Relaxed structures: In2GaAs3

In In2GaAs3, one As atom in 15 (next to 2 Ga and 2 In) was replaced by Si or Ge. All runs used one cell of 30 atoms, in which the atoms and the lattice relaxed.

In2GaAs3 (Imm2), relaxed in r2SCAN+D3(BJ)-ATM:
{"group": "Imm2", "cell": {"a": 4.188, "b": 12.588, "c": 5.953}, "sites": [["As", "2a", 0, 0, 0.9751], ["As", "4d", 0, 0.3408, 0.0135], ["Ga", "2b", 0, 0.5, 0.2487], ["In", "4d", 0, 0.164, 0.2498]]}

Si substituting for As (next to 2 Ga and 2 In) in In2GaAs3 (Imm2), 1 in 15, relaxed in r2SCAN:
30
Lattice="6.288 -6.3123 2.9999 -6.288 -6.3123 -2.9999 8.3739 0 -5.9782" pbc="T T T"
Si 2.09 -6.312 -8.818
Ga 4.124 -6.312 -7.51
As 4.204 -8.316 -6.065
As 4.204 -4.309 -6.065
In 2.096 -8.386 -4.496
In 6.292 -8.394 -4.472
In 10.467 -8.385 -4.474
In 2.096 -4.239 -4.496
In 6.292 -4.23 -4.472
In 10.467 -4.24 -4.474
As 2.078 -10.61 -3.075
As 6.276 -10.63 -3.065
As 2.078 -2.014 -3.075
As 6.276 -1.995 -3.065
As 2.096 -6.312 -2.85
As -2.101 -6.312 -2.837
As 6.28 -6.312 -2.84
As 10.475 -6.312 -2.829
In 4.175 -10.559 -1.489
Ga -0.001 -6.312 -1.492
Ga 4.183 -6.312 -1.475
Ga 8.377 -6.312 -1.478
Ga 12.617 -6.312 -1.522
In 4.175 -2.065 -1.489
In -0.009 -10.617 -1.45
In -0.009 -2.008 -1.45
As 0.004 -8.329 -0.096
As 4.199 -8.33 -0.077
As 0.004 -4.296 -0.096
As 4.199 -4.295 -0.077

Si substituting for As (next to 2 Ga and 2 In) in In2GaAs3 (Imm2), 1 in 15, relaxed in PBEsol (doubtful: it relaxed to a cell whose proportions differ from the given one's by over 8%):
30
Lattice="6.2691 -6.2886 2.9911 -6.2691 -6.2886 -2.9911 8.3471 0 -5.9575" pbc="T T T"
Si 2.082 -6.289 -8.79
Ga 4.111 -6.289 -7.488
As 4.193 -8.285 -6.044
As 4.193 -4.293 -6.044
In 2.09 -8.354 -4.483
In 6.272 -8.364 -4.455
In 10.433 -8.353 -4.458
In 2.09 -4.223 -4.483
In 6.272 -4.213 -4.455
In 10.433 -4.224 -4.458
As 2.07 -10.567 -3.063
As 6.256 -10.591 -3.052
As 2.07 -2.01 -3.063
As 6.256 -1.986 -3.052
As -2.096 -6.289 -2.828
As 2.089 -6.289 -2.842
As 6.26 -6.289 -2.83
As 10.442 -6.289 -2.818
In 4.161 -10.52 -1.483
Ga -0.001 -6.289 -1.489
Ga 4.169 -6.289 -1.471
Ga 8.35 -6.289 -1.474
Ga 12.576 -6.289 -1.52
In 4.161 -2.057 -1.483
In -0.009 -10.577 -1.445
In -0.009 -2 -1.445
As 0.004 -8.301 -0.094
As 4.187 -8.301 -0.073
As 0.004 -4.276 -0.094
As 4.187 -4.276 -0.073

Ge substituting for As (next to 2 Ga and 2 In) in In2GaAs3 (Imm2), 1 in 15, relaxed in r2SCAN:
30
Lattice="6.3066 -6.3036 3.0086 -6.3066 -6.3036 -3.0086 8.3943 0 -5.9866" pbc="T T T"
Ge 2.095 -6.304 -8.823
Ga 4.161 -6.304 -7.507
As 4.219 -8.309 -6.067
As 4.219 -4.298 -6.067
In 2.101 -8.37 -4.508
In 6.306 -8.385 -4.478
In 10.493 -8.374 -4.481
In 2.101 -4.237 -4.508
In 6.306 -4.222 -4.478
In 10.493 -4.233 -4.481
As 2.09 -10.596 -3.084
As 6.293 -10.613 -3.058
As 2.09 -2.011 -3.084
As 6.293 -1.994 -3.058
As 2.103 -6.304 -2.853
As -2.096 -6.304 -2.843
As 6.294 -6.304 -2.842
As 10.492 -6.304 -2.83
In -0.012 -10.584 -1.482
In 4.182 -10.546 -1.492
Ga 0.003 -6.304 -1.498
Ga 4.192 -6.304 -1.482
Ga 8.39 -6.304 -1.484
Ga 12.617 -6.304 -1.505
In 4.182 -2.061 -1.492
In -0.012 -2.024 -1.482
As 0.005 -8.316 -0.087
As 4.203 -8.318 -0.077
As 0.005 -4.291 -0.087
As 4.203 -4.289 -0.077

Ge substituting for As (next to 2 Ga and 2 In) in In2GaAs3 (Imm2), 1 in 15, relaxed in PBEsol (doubtful: it relaxed to a cell whose proportions differ from the given one's by over 8%):
30
Lattice="6.285 -6.2855 2.9977 -6.285 -6.2855 -2.9977 8.3658 0 -5.9656" pbc="T T T"
Ge 2.088 -6.285 -8.794
Ga 4.151 -6.285 -7.483
As 4.207 -8.285 -6.046
As 4.207 -4.286 -6.046
In 6.287 -8.363 -4.459
In 10.457 -8.35 -4.464
In 2.096 -8.345 -4.493
In 2.096 -4.225 -4.493
In 6.287 -4.208 -4.459
In 10.457 -4.221 -4.464
As 2.08 -10.563 -3.073
As 2.08 -2.008 -3.073
As 6.27 -10.583 -3.046
As 6.27 -1.987 -3.046
As -2.089 -6.285 -2.835
As 2.097 -6.285 -2.845
As 6.271 -6.285 -2.835
As 10.455 -6.285 -2.822
In -0.011 -10.552 -1.474
In 4.166 -10.514 -1.486
Ga 0.003 -6.285 -1.493
Ga 4.177 -6.285 -1.477
Ga 8.36 -6.285 -1.481
Ga 12.572 -6.285 -1.503
In 4.166 -2.057 -1.486
In -0.011 -2.019 -1.474
As 0.005 -8.295 -0.088
As 4.189 -8.296 -0.075
As 0.005 -4.276 -0.088
As 4.189 -4.275 -0.075

Ge substituting for As (next to 2 Ga and 2 In) in In2GaAs3 (Imm2), 1 in 15, relaxed in r2SCAN+D3(BJ)-ATM:
30
Lattice="6.2812 -6.2783 2.9981 -6.2812 -6.2783 -2.9981 8.3598 0 -5.9642" pbc="T T T"
Ge 2.086 -6.278 -8.789
Ga 4.145 -6.278 -7.48
As 4.202 -8.275 -6.044
As 4.202 -4.282 -6.044
In 6.281 -8.352 -4.46
In 2.093 -8.336 -4.491
In 10.45 -8.34 -4.463
In 2.093 -4.221 -4.491
In 6.281 -4.205 -4.46
In 10.45 -4.216 -4.463
As 2.08 -10.554 -3.074
As 2.08 -2.003 -3.074
As 6.266 -10.572 -3.046
As 6.266 -1.985 -3.046
As -2.088 -6.278 -2.832
As 2.095 -6.278 -2.842
As 6.268 -6.278 -2.831
As 10.448 -6.278 -2.818
In -0.012 -10.542 -1.476
In 4.164 -10.504 -1.486
Ga 0.003 -6.278 -1.494
Ga 4.175 -6.278 -1.477
Ga 8.355 -6.278 -1.48
Ga 12.565 -6.278 -1.501
In 4.164 -2.053 -1.486
In -0.012 -2.015 -1.476
As 0.005 -8.282 -0.088
As 4.187 -8.284 -0.077
As 0.005 -4.274 -0.088
As 4.187 -4.272 -0.077
